Relaxed structures: Zr3HfO8

Biaxial strain was applied to Zr3HfO8 in the (001) plane. Positive strain is tensile. The atoms and the rest of the lattice relaxed, so that the only stress is the imposed one.

Zr3HfO8 (P-4m2), relaxed in PBE (CP2K):
{"group": "P-4m2", "cell": {"a": 3.607, "c": 10.521}, "sites": [["Hf", "1c", 0.5, 0.5, 0.5], ["O", "2g", 0, 0.5, 0.1537], ["O", "2g", 0, 0.5, 0.4053], ["O", "2g", 0, 0.5, 0.6512], ["O", "2g", 0, 0.5, 0.9024], ["Zr", "1b", 0.5, 0.5, 0], ["Zr", "2e", 0, 0, 0.2512]]}

Zr3HfO8 (P-4m2), +0.75% biaxial strain in the (001) plane, relaxed in PBE (CP2K):
{"group": "P-4m2", "cell": {"a": 3.634, "c": 10.489}, "sites": [["Hf", "1c", 0.5, 0.5, 0.5], ["O", "2g", 0, 0.5, 0.1543], ["O", "2g", 0, 0.5, 0.4058], ["O", "2g", 0, 0.5, 0.6517], ["O", "2g", 0, 0.5, 0.903], ["Zr", "1b", 0.5, 0.5, 0], ["Zr", "2e", 0, 0, 0.2513]]}

Zr3HfO8 (P-4m2), +1.5% biaxial strain in the (001) plane, relaxed in PBE (CP2K):
{"group": "P-4m2", "cell": {"a": 3.661, "c": 10.461}, "sites": [["Hf", "1c", 0.5, 0.5, 0.5], ["O", "2g", 0, 0.5, 0.1549], ["O", "2g", 0, 0.5, 0.4062], ["O", "2g", 0, 0.5, 0.6524], ["O", "2g", 0, 0.5, 0.9037], ["Zr", "1b", 0.5, 0.5, 0], ["Zr", "2e", 0, 0, 0.2512]]}

Zr3HfO8 (P-4m2), +2.25% biaxial strain in the (001) plane, relaxed in PBEsol (VASP):
{"group": "P-4m2", "cell": {"a": 3.658, "c": 10.243}, "sites": [["Hf", "1c", 0.5, 0.5, 0.5], ["O", "2g", 0, 0.5, 0.151], ["O", "2g", 0, 0.5, 0.4022], ["O", "2g", 0, 0.5, 0.6494], ["O", "2g", 0, 0.5, 0.9003], ["Zr", "1b", 0.5, 0.5, 0], ["Zr", "2e", 0, 0, 0.2508]]}

Zr3HfO8 (P-4m2), +2.25% biaxial strain in the (001) plane, relaxed in PBE (CP2K):
{"group": "P-4m2", "cell": {"a": 3.688, "c": 10.437}, "sites": [["Hf", "1c", 0.5, 0.5, 0.5], ["O", "2g", 0, 0.5, 0.1554], ["O", "2g", 0, 0.5, 0.4068], ["O", "2g", 0, 0.5, 0.6532], ["O", "2g", 0, 0.5, 0.9044], ["Zr", "1b", 0.5, 0.5, 0], ["Zr", "2e", 0, 0, 0.2511]]}

Zr3HfO8 (P-4m2), +2.25% biaxial strain in the (001) plane, other dimensions held, relaxed in PBEsol (VASP):
{"group": "P-4m2", "cell": {"a": 3.658, "c": 10.33}, "sites": [["Hf", "1c", 0.5, 0.5, 0.5], ["O", "2g", 0, 0.5, 0.1524], ["O", "2g", 0, 0.5, 0.4035], ["O", "2g", 0, 0.5, 0.6507], ["O", "2g", 0, 0.5, 0.9016], ["Zr", "1b", 0.5, 0.5, 0], ["Zr", "2e", 0, 0, 0.2508]]}

Zr3HfO8 (P-4m2), +2.25% biaxial strain in the (001) plane, other dimensions held, relaxed in PBE (CP2K):
{"group": "P-4m2", "cell": {"a": 3.688, "c": 10.52}, "sites": [["Hf", "1c", 0.5, 0.5, 0.5], ["O", "2g", 0, 0.5, 0.1566], ["O", "2g", 0, 0.5, 0.4082], ["O", "2g", 0, 0.5, 0.6545], ["O", "2g", 0, 0.5, 0.9056], ["Zr", "1b", 0.5, 0.5, 0], ["Zr", "2e", 0, 0, 0.251]]}
